Tetragonal TaNbMn2 from first principles

TaNbMn2 was derived from HfNbMn2 (P4/mmm) by replacing Hf by Ta.

How was it computed?
Structure relaxed by r2SCAN in our DFT code. Also run on that structure: the hybrid HSE06 (VASP). Relaxed separately: PBEsol (our DFT code) and the machine-learned potential PET-OMat-S.

Computing times, on virtual CPUs of a shared AMD EPYC server
Method | k-points | One run
r2SCAN (our DFT code) | 11×11×6 | 34 s on 1 CPU
r2SCAN (VASP) | 11×11×6 | not given
PBEsol (our DFT code) | 11×11×6 | 22 s on 1 CPU
r2SCAN+SOC (VASP) | 11×11×6 | not given
r2SCAN+rVV10 (our DFT code) | 11×11×6 | 20 s on 1 CPU
HSE06 (VASP) | 10×10×6 | not given
RPA@PBEsol (VASP) | n/a | not given
PET-OMat-S | n/a | under 1 s on 1 CPU
PBEsol+DMFT (w2dynamics) | 18×18×10 | not given
One run is the wall time to compute the 4-atom cell from scratch, at fixed geometry with those k-points, plus any analysis of its bands, orbitals and charges, which differs between methods. HSE06 (VASP) takes its exact exchange from every second k-point along each axis. The RPA's time for a cell covers about twenty starts of its program, on the primitive cell and several k-meshes, which count as one run. DMFT's k-points and times are for primitive cells, which can have fewer atoms, and one run covers its bands and all the iterations of its loop.

The properties listed below are for a state with no moment on Mn. The formation energy's elemental references include antiferromagnetic fcc Mn. HSE06 tends to make a metal's bands too wide and its moments too large, so a GGA is often nearer to measurement. The density of states is a broadened average over interpolated bands, and can be 20% or more from the value at the Fermi level itself.

Where are the atoms?
The crystal is tetragonal (P4/mmm). Its primitive cell in POSCAR format:
TaNbMn2
1.0
3.0484 0 0
0 3.0484 0
0 0 6.0949
Mn Nb Ta
2 1 1
Direct
0.5 0.5 0.2496
0.5 0.5 0.7504
0 0 0.5
0 0 0

What does the calculation predict?
Property | Method and value
Formation energy (eV/atom) | r2SCAN gives −0.069, PBEsol gives −0.215, PET-OMat-S gives −0.214
Volume per atom (Å³) | r2SCAN gives 14.16, PBEsol gives 13.86, PET-OMat-S gives 14.41
Bulk modulus (GPa) | PBEsol gives 249, PET-OMat-S gives 220
Density of states at E_F (states/eV per atom) | r2SCAN gives 0.27, HSE06 gives 0.21, PBEsol gives 0.30
Shear modulus (GPa) | PBEsol gives 107, PET-OMat-S gives 98
Debye temperature from elasticity (K) | PBEsol gives 424, PET-OMat-S gives 407

It has no band gap in r2SCAN. It has none in HSE06 either. The hybrid HSE06 in our DFT code has no result, as its electronic state failed the program's own checks. The hybrid HISS in our DFT code has no result, as its electronic state failed the program's own checks. Dynamical mean-field theory (PBEsol+DMFT in w2dynamics; U = 6 eV and J = 0.76 eV on Mn d; U = 3 eV and J = 0.48 eV on Nb d) describes the paramagnet at 600 K. Such results depend on U and J. The paramagnet is a Fermi liquid. It has a mass enhancement of 1.2 and no large unscreened d moment.

What is known of its stability?
At 0 K, r2SCAN finds no imaginary vibration at the zone centre. The RPA's numerical error is about 5 meV per atom in a crystal with a clear gap and 15 in one without (40 in a magnetic metal), or at times three times that, so it doesn't resolve smaller differences. Its formation energies count from magnetic elements whose own energies can be 0.1 to 0.2 eV per atom off. In RPA@PBEsol (VASP), at the r2SCAN geometry and so with some strain energy, this crystal's formation energy from the elements is −0.215 eV/atom.